Relaxed structures: TaNb2AsO10

A uniaxial stress strained TaNb2AsO10 along [010]. Positive strain is tensile. Indices refer to the conventional cell of the ordered crystal (Pm). The atoms and the rest of the lattice relaxed, so that the only stress is the imposed one.

TaNb2AsO10 (Pm), -1% uniaxial strain along [010], relaxed in r2SCAN (VASP):
{"group": "Pm", "cell": {"a": 3.914, "b": 3.729, "c": 12.696, "beta": 90.01}, "sites": [["As", "1b", 0.0965, 0.5, 0.353], ["Nb", "1a", 0.9274, 0, 0.1537], ["Nb", "1b", 0.0517, 0.5, 0.6343], ["O", "1a", 0.0097, 0, 0.3228], ["O", "1a", 0.4744, 0, 0.1503], ["O", "1a", 0.4823, 0, 0.8539], ["O", "1a", 0.9851, 0, 0.0052], ["O", "1a", 0.995, 0, 0.6806], ["O", "1b", 0.0018, 0.5, 0.4869], ["O", "1b", 0.508, 0.5, 0.6402], ["O", "1b", 0.52, 0.5, 0.3498], ["O", "1b", 0.9963, 0.5, 0.2042], ["O", "1b", 0.9965, 0.5, 0.8108], ["Ta", "1a", 0.9553, 0, 0.8543]]}

TaNb2AsO10 (Pm), -1% uniaxial strain along [010], relaxed in PBEsol (VASP):
{"group": "Pm", "cell": {"a": 3.877, "b": 3.734, "c": 12.748, "beta": 90.01}, "sites": [["As", "1b", 0.0835, 0.5, 0.6471], ["Nb", "1a", 0.9378, 0, 0.8484], ["Nb", "1b", 0.0417, 0.5, 0.365], ["O", "1a", 0.0053, 0, 0.6792], ["O", "1a", 0.4762, 0, 0.8504], ["O", "1a", 0.4847, 0, 0.1457], ["O", "1a", 0.987, 0, 0.996], ["O", "1a", 0.9943, 0, 0.3188], ["O", "1b", 0.0009, 0.5, 0.5113], ["O", "1b", 0.5068, 0.5, 0.3575], ["O", "1b", 0.5194, 0.5, 0.6454], ["O", "1b", 0.9967, 0.5, 0.19], ["O", "1b", 0.997, 0.5, 0.7982], ["Ta", "1a", 0.9687, 0, 0.1469]]}

TaNb2AsO10 (Pm), -2% uniaxial strain along [010], relaxed in r2SCAN (VASP):
{"group": "Pm", "cell": {"a": 3.92, "b": 3.691, "c": 12.754, "beta": 90.02}, "sites": [["As", "1b", 0.0982, 0.5, 0.6465], ["Nb", "1a", 0.9264, 0, 0.8468], ["Nb", "1b", 0.053, 0.5, 0.3666], ["O", "1a", 0.0085, 0, 0.6773], ["O", "1a", 0.4741, 0, 0.85], ["O", "1a", 0.4818, 0, 0.1448], ["O", "1a", 0.9845, 0, 0.9946], ["O", "1a", 0.9937, 0, 0.3188], ["O", "1b", 0.0022, 0.5, 0.5133], ["O", "1b", 0.5083, 0.5, 0.361], ["O", "1b", 0.5205, 0.5, 0.65], ["O", "1b", 0.9975, 0.5, 0.7956], ["O", "1b", 0.9978, 0.5, 0.1899], ["Ta", "1a", 0.9533, 0, 0.1447]]}

TaNb2AsO10 (Pm), -2% uniaxial strain along [010], relaxed in PBEsol (VASP):
{"group": "Pm", "cell": {"a": 3.881, "b": 3.696, "c": 12.809, "beta": 90.03}, "sites": [["As", "1b", 0.0854, 0.5, 0.6465], ["Nb", "1a", 0.937, 0, 0.8488], ["Nb", "1b", 0.0429, 0.5, 0.3658], ["O", "1a", 0.0039, 0, 0.6794], ["O", "1a", 0.4759, 0, 0.8508], ["O", "1a", 0.4841, 0, 0.1444], ["O", "1a", 0.9865, 0, 0.9958], ["O", "1a", 0.9931, 0, 0.318], ["O", "1b", 0.0011, 0.5, 0.5115], ["O", "1b", 0.5073, 0.5, 0.3589], ["O", "1b", 0.52, 0.5, 0.6456], ["O", "1b", 0.9978, 0.5, 0.1909], ["O", "1b", 0.9981, 0.5, 0.7978], ["Ta", "1a", 0.9669, 0, 0.1458]]}

TaNb2AsO10 (Pm), -3% uniaxial strain along [010], relaxed in r2SCAN (VASP):
{"group": "Pm", "cell": {"a": 3.925, "b": 3.654, "c": 12.818, "beta": 90.05}, "sites": [["As", "1b", 0.0995, 0.5, 0.6459], ["Nb", "1a", 0.9259, 0, 0.8473], ["Nb", "1b", 0.0536, 0.5, 0.3675], ["O", "1a", 0.0071, 0, 0.6775], ["O", "1a", 0.4742, 0, 0.8504], ["O", "1a", 0.4818, 0, 0.1435], ["O", "1a", 0.9842, 0, 0.9944], ["O", "1a", 0.992, 0, 0.3183], ["O", "1b", 0.0022, 0.5, 0.5136], ["O", "1b", 0.5083, 0.5, 0.3624], ["O", "1b", 0.5207, 0.5, 0.6497], ["O", "1b", 0.999, 0.5, 0.7953], ["O", "1b", 0.9995, 0.5, 0.1906], ["Ta", "1a", 0.9522, 0, 0.1436]]}

TaNb2AsO10 (Pm), -3% uniaxial strain along [010], relaxed in PBEsol (VASP):
{"group": "Pm", "cell": {"a": 3.888, "b": 3.659, "c": 12.867, "beta": 90.07}, "sites": [["As", "1b", 0.0874, 0.5, 0.6459], ["Nb", "1a", 0.9358, 0, 0.8492], ["Nb", "1b", 0.044, 0.5, 0.3666], ["O", "1a", 0.0023, 0, 0.6795], ["O", "1a", 0.4757, 0, 0.8512], ["O", "1a", 0.4842, 0, 0.143], ["O", "1a", 0.9861, 0, 0.9955], ["O", "1a", 0.9915, 0, 0.3173], ["O", "1b", 0.001, 0.5, 0.5118], ["O", "1b", 0.5073, 0.5, 0.3603], ["O", "1b", 0.5204, 0.5, 0.6457], ["O", "1b", 0.9994, 0.5, 0.7974], ["O", "1b", 0.9995, 0.5, 0.1917], ["Ta", "1a", 0.9655, 0, 0.1448]]}

TaNb2AsO10 (Pm), -3% uniaxial strain along [010], other dimensions held, relaxed in r2SCAN (VASP):
{"group": "Pm", "cell": {"a": 3.91, "b": 3.654, "c": 12.638, "beta": 90.03}, "sites": [["As", "1b", 0.1042, 0.5, 0.3531], ["Nb", "1a", 0.9202, 0, 0.1538], ["Nb", "1b", 0.0572, 0.5, 0.6332], ["O", "1a", 0.0108, 0, 0.3237], ["O", "1a", 0.4677, 0, 0.15], ["O", "1a", 0.477, 0, 0.8557], ["O", "1a", 0.9821, 0, 0.0058], ["O", "1a", 0.993, 0, 0.6812], ["O", "1b", 0.0039, 0.5, 0.4861], ["O", "1b", 0.5132, 0.5, 0.6386], ["O", "1b", 0.5263, 0.5, 0.3491], ["O", "1b", 0.9979, 0.5, 0.8096], ["O", "1b", 0.9986, 0.5, 0.2047], ["Ta", "1a", 0.948, 0, 0.8554]]}

TaNb2AsO10 (Pm), -3% uniaxial strain along [010], other dimensions held, relaxed in PBEsol (VASP):
{"group": "Pm", "cell": {"a": 3.872, "b": 3.659, "c": 12.695, "beta": 90.02}, "sites": [["As", "1b", 0.0917, 0.5, 0.3531], ["Nb", "1a", 0.9302, 0, 0.1518], ["Nb", "1b", 0.0468, 0.5, 0.6339], ["O", "1a", 0.0052, 0, 0.3216], ["O", "1a", 0.4694, 0, 0.1493], ["O", "1a", 0.4808, 0, 0.8563], ["O", "1a", 0.9842, 0, 0.0047], ["O", "1a", 0.9923, 0, 0.682], ["O", "1b", 0.0028, 0.5, 0.4878], ["O", "1b", 0.5114, 0.5, 0.6409], ["O", "1b", 0.5256, 0.5, 0.3529], ["O", "1b", 0.9984, 0.5, 0.2027], ["O", "1b", 0.9985, 0.5, 0.8086], ["Ta", "1a", 0.9627, 0, 0.8544]]}
